Relaxed structures: InGaAl2N4

In InGaAl2N4, every In atom was replaced by Sc or Y. Each began in the structure of InGaAl2N4, and the atoms and the lattice relaxed within its symmetry.

InGaAl2N4 (P3m1), relaxed in LDA (GPAW):
{"group": "P3m1", "cell": {"a": 3.211, "c": 10.491}, "sites": [["Al", "1a", 0, 0, 0.2375], ["Al", "1c", "2/3", "1/3", 0.0048], ["Ga", "1a", 0, 0, 0.7647], ["In", "1c", "2/3", "1/3", 0.499], ["N", "1a", 0, 0, 0.4149], ["N", "1a", 0, 0, 0.9521], ["N", "1c", "2/3", "1/3", 0.1838], ["N", "1c", "2/3", "1/3", 0.7032]]}

ScGaAl2N4 (P3m1), relaxed in PBEsol (VASP):
{"group": "P3m1", "cell": {"a": 3.219, "c": 10.342}, "sites": [["Al", "1a", 0, 0, 0.2394], ["Al", "1c", "2/3", "1/3", 0.0031], ["Ga", "1a", 0, 0, 0.7611], ["N", "1a", 0, 0, 0.4215], ["N", "1a", 0, 0, 0.9518], ["N", "1c", "2/3", "1/3", 0.1872], ["N", "1c", "2/3", "1/3", 0.7012], ["Sc", "1c", "2/3", "1/3", 0.4946]]}

ScGaAl2N4 (P3m1), relaxed in LDA (GPAW):
{"group": "P3m1", "cell": {"a": 3.205, "c": 10.274}, "sites": [["Al", "1a", 0, 0, 0.2402], ["Al", "1c", "2/3", "1/3", 0.0041], ["Ga", "1a", 0, 0, 0.7603], ["N", "1a", 0, 0, 0.4223], ["N", "1a", 0, 0, 0.9534], ["N", "1c", "2/3", "1/3", 0.1884], ["N", "1c", "2/3", "1/3", 0.6981], ["Sc", "1c", "2/3", "1/3", 0.493]]}

YGaAl2N4 (P3m1), relaxed in PBEsol (VASP):
{"group": "P3m1", "cell": {"a": 3.273, "c": 10.652}, "sites": [["Al", "1a", 0, 0, 0.2308], ["Al", "1c", "2/3", "1/3", 0.0036], ["Ga", "1a", 0, 0, 0.7711], ["N", "1a", 0, 0, 0.4069], ["N", "1a", 0, 0, 0.9555], ["N", "1c", "2/3", "1/3", 0.1819], ["N", "1c", "2/3", "1/3", 0.7138], ["Y", "1c", "2/3", "1/3", 0.4964]]}

YGaAl2N4 (P3m1), relaxed in LDA (GPAW):
{"group": "P3m1", "cell": {"a": 3.257, "c": 10.599}, "sites": [["Al", "1a", 0, 0, 0.2313], ["Al", "1c", "2/3", "1/3", 0.0046], ["Ga", "1a", 0, 0, 0.7706], ["N", "1a", 0, 0, 0.4072], ["N", "1a", 0, 0, 0.9571], ["N", "1c", "2/3", "1/3", 0.1828], ["N", "1c", "2/3", "1/3", 0.7113], ["Y", "1c", "2/3", "1/3", 0.4951]]}

YGaAl2N4 (P3m1), held on the lattice of InGaAl2N4, relaxed in PBEsol (VASP):
{"group": "P3m1", "cell": {"a": 3.226, "c": 10.547}, "sites": [["Al", "1a", 0, 0, 0.2302], ["Al", "1c", "2/3", "1/3", 0.0034], ["Ga", "1a", 0, 0, 0.7711], ["N", "1a", 0, 0, 0.4063], ["N", "1a", 0, 0, 0.9555], ["N", "1c", "2/3", "1/3", 0.1817], ["N", "1c", "2/3", "1/3", 0.7142], ["Y", "1c", "2/3", "1/3", 0.4976]]}

YGaAl2N4 (P3m1), held on the lattice of InGaAl2N4, relaxed in LDA (GPAW):
{"group": "P3m1", "cell": {"a": 3.211, "c": 10.49}, "sites": [["Al", "1a", 0, 0, 0.2307], ["Al", "1c", "2/3", "1/3", 0.0045], ["Ga", "1a", 0, 0, 0.7707], ["N", "1a", 0, 0, 0.4066], ["N", "1a", 0, 0, 0.9574], ["N", "1c", "2/3", "1/3", 0.1827], ["N", "1c", "2/3", "1/3", 0.7114], ["Y", "1c", "2/3", "1/3", 0.4961]]}
